Relaxed structures: Cu2HgSnSe3Te

In Cu2HgSnSe3Te, a fraction x of the Hg atoms was replaced by Zn. Every composition used one cell of 16 atoms with 2 of these sites, and the atoms and the lattice relaxed.

Cu2HgSnSe3Te (Cm), relaxed in PBEsol (Quantum ESPRESSO):
{"group": "Cm", "cell": {"a": 8.362, "b": 8.38, "c": 7.135, "beta": 125.39}, "sites": [["Cu", "4b", 0.0033, 0.2351, 0.0019], ["Hg", "2a", 0.4944, 0, 0.4804], ["Se", "2a", 0.3871, 0.5, 0.7733], ["Se", "4b", 0.3527, 0.2558, 0.2039], ["Sn", "2a", 0.4802, 0.5, 0.483], ["Te", "2a", 0.3866, 0, 0.7842]]}

Cu4ZnHgSn2Se6Te2 (Cm), relaxed in PBEsol (Quantum ESPRESSO):
{"group": "Cm", "cell": {"a": 11.585, "b": 8.257, "c": 8.271, "beta": 90.31}, "sites": [["Cu", "4b", 0.4979, 0.2611, 0.0057], ["Cu", "4b", 0.4993, 0.2312, 0.496], ["Hg", "2a", 0.2594, 0, 0.7556], ["Se", "2a", 0.1115, 0, 0], ["Se", "2a", 0.1222, 0.5, 0.4865], ["Se", "4b", 0.3888, 0.2569, 0.251], ["Se", "4b", 0.401, 0.2533, 0.7498], ["Sn", "2a", 0.256, 0, 0.2383], ["Sn", "2a", 0.2602, 0.5, 0.7392], ["Te", "2a", 0.1069, 0, 0.496], ["Te", "2a", 0.1165, 0.5, 0.0094], ["Zn", "2a", 0.2607, 0.5, 0.2581]]}

Cu2ZnSnSe3Te (Cm), relaxed in r2SCAN (VASP):
{"group": "Cm", "cell": {"a": 8.234, "b": 8.172, "c": 7.113, "beta": 125.21}, "sites": [["Cu", "4b", 0.4999, 0.2634, 0.9982], ["Se", "2a", 0.1347, 0, 0.2455], ["Se", "4b", 0.1397, 0.2575, 0.7788], ["Sn", "2a", 0.0174, 0, 0.5144], ["Te", "2a", 0.1067, 0.5, 0.2334], ["Zn", "2a", 0.0016, 0.5, 0.5203]]}
